Relaxed structures: LiHFeAsO5

In LiHFeAsO5, one Li atom in 4 was replaced by Mg, Cd or Pb. All runs used one cell of 36 atoms, in which the atoms and the lattice relaxed.

LiHFeAsO5 (P-1), spin-polarized, not the ground state, relaxed in r2SCAN:
{"group": "P-1", "cell": {"a": 5.272, "b": 5.498, "c": 7.411, "alpha": 110.63, "beta": 104.99, "gamma": 98.16}, "sites": [["As", "2i", 0.4519, 0.1355, 0.7679], ["Fe", "1a", 0, 0, 0], ["Fe", "1h", 0.5, 0.5, 0.5], ["H", "2i", 0.007, 0.2759, 0.3544], ["Li", "2i", 0.0671, 0.4438, 0.8194], ["O", "2i", 0.1222, 0.3159, 0.2795], ["O", "2i", 0.2073, 0.7636, 0.1122], ["O", "2i", 0.3025, 0.1716, 0.9481], ["O", "2i", 0.3411, 0.3515, 0.6698], ["O", "2i", 0.3422, 0.8176, 0.5887]]}

LiHFeAsO5 (P-1), spin-polarized, not the ground state, relaxed in PBEsol:
{"group": "P-1", "cell": {"a": 5.25, "b": 5.518, "c": 7.397, "alpha": 110.68, "beta": 104.53, "gamma": 98.73}, "sites": [["As", "2i", 0.4544, 0.1347, 0.7685], ["Fe", "1a", 0, 0, 0], ["Fe", "1h", 0.5, 0.5, 0.5], ["H", "2i", 0.0007, 0.7291, 0.644], ["Li", "2i", 0.0666, 0.4494, 0.8169], ["O", "2i", 0.1204, 0.313, 0.2815], ["O", "2i", 0.2011, 0.7631, 0.1141], ["O", "2i", 0.3088, 0.1715, 0.9541], ["O", "2i", 0.3371, 0.8136, 0.5879], ["O", "2i", 0.3414, 0.3509, 0.6705]]}

Mg substituting for Li in LiHFeAsO5 (P-1), 1 in 4, spin-polarized, not the ground state, relaxed in r2SCAN:
36
Lattice="4.4954 5.4887 -0.021 2.7586 -2.5324 -6.556 -3.321 2.9767 -6.5608" pbc="T T T"
O -0.724 1.387 -11.285
O 1.796 3.057 -10.95
H 3.038 6.454 -10.824
Fe 0.717 1.735 -9.867
O 4.727 3.162 -9.272
O -0.569 3.174 -9.241
H 2.858 2.469 -8.874
O -0.378 0.361 -8.767
O 2.125 2.045 -8.395
As -0.623 4.407 -8.101
As 4.719 4.39 -8.135
Li 3.117 0.454 -7.75
Mg 2.363 5.889 -7.745
O 1.683 -0.876 -7.304
O 0.876 4.621 -7.317
O 3.453 4.176 -7.014
O -1.755 4.078 -6.902
Fe 1.964 2.915 -6.56
Fe 2.744 -2.489 -6.529
O 0.387 1.837 -6.221
O 5.677 1.901 -6.227
O 2.263 6.776 -5.871
O 3.054 1.341 -5.816
Li 1.627 0.016 -5.358
Li 0.812 5.467 -5.29
As -0.754 1.517 -5.02
As 4.546 1.535 -5.032
O 1.802 3.869 -4.756
O 4.308 5.558 -4.379
H 1.09 3.43 -4.259
O -0.823 2.745 -3.881
O 4.525 2.727 -3.835
Fe 3.223 4.203 -3.313
H 0.866 -0.453 -2.335
O 2.147 2.883 -2.199
O 4.703 4.533 -1.841

Mg substituting for Li in LiHFeAsO5 (P-1), 1 in 4, spin-polarized, not the ground state, relaxed in PBEsol:
36
Lattice="4.4438 5.4713 -0.0125 2.7543 -2.5569 -6.545 -3.3293 2.9953 -6.5515" pbc="T T T"
O -0.752 1.365 -11.263
O 1.759 3.055 -10.941
H 2.944 6.402 -10.792
Fe 0.698 1.731 -9.865
O 4.644 3.101 -9.249
O -0.624 3.162 -9.239
H 2.848 2.498 -8.863
O -0.373 0.354 -8.776
O 2.096 2.061 -8.389
As -0.648 4.401 -8.084
As 4.673 4.358 -8.119
Li 3.086 0.475 -7.761
Mg 2.335 5.9 -7.711
O 1.714 -0.893 -7.314
O 0.862 4.606 -7.299
O 3.417 4.178 -6.963
O -1.76 4.063 -6.852
Fe 1.924 2.904 -6.551
Fe 2.731 -2.507 -6.524
O 0.343 1.821 -6.256
O 5.598 1.906 -6.265
O 2.988 1.326 -5.798
O 2.161 6.768 -5.825
Li 1.605 -0.022 -5.333
Li 0.784 5.42 -5.239
As -0.777 1.529 -5.009
As 4.499 1.525 -5.027
O 1.774 3.819 -4.735
O 4.245 5.547 -4.348
H 1.047 3.369 -4.235
O -0.8 2.779 -3.87
O 4.512 2.729 -3.822
Fe 3.184 4.193 -3.288
H 0.923 -0.452 -2.332
O 2.121 2.875 -2.182
O 4.678 4.517 -1.835

Cd substituting for Li in LiHFeAsO5 (P-1), 1 in 4, spin-polarized, not the ground state, relaxed in r2SCAN:
36
Lattice="4.4926 5.4671 -0.047 2.8417 -2.5604 -6.5938 -3.3623 3.0321 -6.5823" pbc="T T T"
Fe -0.528 0.528 -13.072
O -0.682 1.474 -11.325
O 1.842 3.131 -10.954
H 3.067 6.542 -10.891
Fe 0.828 1.731 -9.914
O 4.754 3.027 -9.268
O -0.57 3.083 -9.2
O -0.163 0.239 -8.927
H 2.972 2.406 -8.878
O 2.212 2 -8.421
As 4.808 4.284 -8.16
As -0.642 4.362 -8.117
Cd 2.36 5.979 -8.105
Li 3.23 0.408 -7.763
O 1.769 -0.911 -7.308
O 0.847 4.561 -7.304
O 3.543 4.115 -7.041
O -1.79 4.12 -6.908
Fe 1.994 2.904 -6.61
O 0.41 1.778 -6.286
O 5.738 1.887 -6.241
O 2.211 6.864 -5.88
O 3.112 1.342 -5.807
Li 1.642 0.036 -5.405
Li 0.785 5.488 -5.374
As -0.753 1.556 -5.077
As 4.611 1.532 -5.038
O 1.781 3.858 -4.804
H 1.015 3.45 -4.351
O 4.247 5.571 -4.42
O -0.735 2.841 -3.993
O 4.584 2.753 -3.849
Fe 3.149 4.18 -3.378
H 0.621 -0.209 -2.385
O 2.198 2.776 -2.237
O 4.524 4.714 -1.886

Cd substituting for Li in LiHFeAsO5 (P-1), 1 in 4, spin-polarized, not the ground state, relaxed in PBEsol:
36
Lattice="4.4428 5.4535 -0.0364 2.8291 -2.5822 -6.585 -3.3632 3.0432 -6.5746" pbc="T T T"
Fe -0.541 0.52 -13.05
O -0.723 1.453 -11.298
O 1.808 3.111 -10.958
H 2.959 6.494 -10.855
Fe 0.806 1.725 -9.917
O 4.671 2.971 -9.237
O -0.601 3.076 -9.212
O -0.169 0.228 -8.934
H 2.952 2.439 -8.869
O 2.172 2.021 -8.416
As 4.761 4.254 -8.136
As -0.652 4.353 -8.104
Cd 2.346 5.998 -8.049
Li 3.194 0.428 -7.786
O 1.797 -0.921 -7.32
O 0.849 4.553 -7.289
O 3.507 4.112 -6.983
O -1.777 4.086 -6.86
Fe 1.962 2.886 -6.595
O 0.374 1.764 -6.313
O 5.663 1.886 -6.275
O 3.045 1.326 -5.795
O 2.122 6.854 -5.829
Li 1.615 -0.001 -5.384
Li 0.756 5.445 -5.352
As -0.768 1.564 -5.062
As 4.563 1.52 -5.034
O 1.754 3.823 -4.787
O 4.197 5.564 -4.378
H 0.96 3.414 -4.338
O -0.71 2.877 -3.988
O 4.561 2.749 -3.839
Fe 3.103 4.161 -3.354
H 0.659 -0.225 -2.399
O 2.162 2.769 -2.217
O 4.492 4.688 -1.88

Pb substituting for Li in LiHFeAsO5 (P-1), 1 in 4, spin-polarized, not the ground state, relaxed in r2SCAN:
36
Lattice="4.5449 5.1976 -0.1593 3.0726 -2.4604 -6.7011 -3.524 3.1215 -6.719" pbc="T T T"
Fe -0.436 0.676 -13.311
O 2.646 4.571 -12.894
O -0.516 1.661 -11.565
H -1.374 1.401 -11.185
O 1.536 3.586 -10.646
Fe 0.913 1.767 -10.076
O 4.774 5.162 -9.523
O 4.839 2.449 -9.077
O -0.656 2.619 -9.002
H 3.069 2.188 -8.943
Pb 2.415 5.774 -8.767
O 2.231 1.884 -8.537
As 4.969 3.962 -8.341
As -0.691 4.181 -8.344
Li 3.313 0.334 -7.758
O 0.734 4.371 -7.425
O 1.826 -0.953 -7.276
O 3.625 4.073 -7.299
Fe 2.065 2.865 -6.758
O 2.335 6.801 -6.292
O 0.596 1.596 -6.156
O 3.362 1.362 -6.035
Li 0.858 5.521 -5.814
Li 1.844 0.137 -5.584
As 4.808 1.577 -5.171
As -0.785 1.764 -5.19
O 1.841 3.92 -5.009
H 0.978 3.64 -4.63
O 4.818 3.137 -4.475
O -0.765 3.311 -4.5
O 3.892 5.784 -4.162
Fe 3.149 4.033 -3.541
O 2.747 2.224 -2.834
H 0.322 0.032 -2.307
O 4.44 4.512 -1.975
O 1.463 1.265 -0.657

Pb substituting for Li in LiHFeAsO5 (P-1), 1 in 4, spin-polarized, not the ground state, relaxed in PBEsol:
36
Lattice="4.5176 5.1995 -0.1615 3.0709 -2.4731 -6.6979 -3.5023 3.1255 -6.7022" pbc="T T T"
Fe -0.413 0.668 -13.288
O 2.663 4.559 -12.884
O -0.497 1.658 -11.558
H 3.142 6.593 -11.34
O 1.555 3.583 -10.603
Fe 0.926 1.761 -10.057
O 4.743 5.157 -9.534
O 4.785 2.422 -9.078
O -0.654 2.595 -9.004
H 3.104 2.183 -8.919
Pb 2.4 5.785 -8.752
O 2.237 1.879 -8.519
As 4.944 3.948 -8.343
As -0.683 4.168 -8.344
Li 3.308 0.33 -7.75
O 0.749 4.359 -7.412
O 1.834 -0.963 -7.266
O 3.597 4.07 -7.282
Fe 2.065 2.863 -6.752
O 2.321 6.817 -6.28
O 0.617 1.591 -6.155
O 3.349 1.369 -6.025
Li 0.867 5.523 -5.804
Li 1.85 0.129 -5.566
As 4.807 1.579 -5.153
As -0.763 1.766 -5.166
O 1.825 3.919 -5.014
H 0.932 3.644 -4.644
O 4.846 3.152 -4.455
O -0.728 3.328 -4.474
O 3.888 5.777 -4.134
Fe 3.116 4.024 -3.541
O 2.73 2.214 -2.86
H 0.294 0.038 -2.312
O 4.395 4.508 -1.961
O 1.446 1.265 -0.659
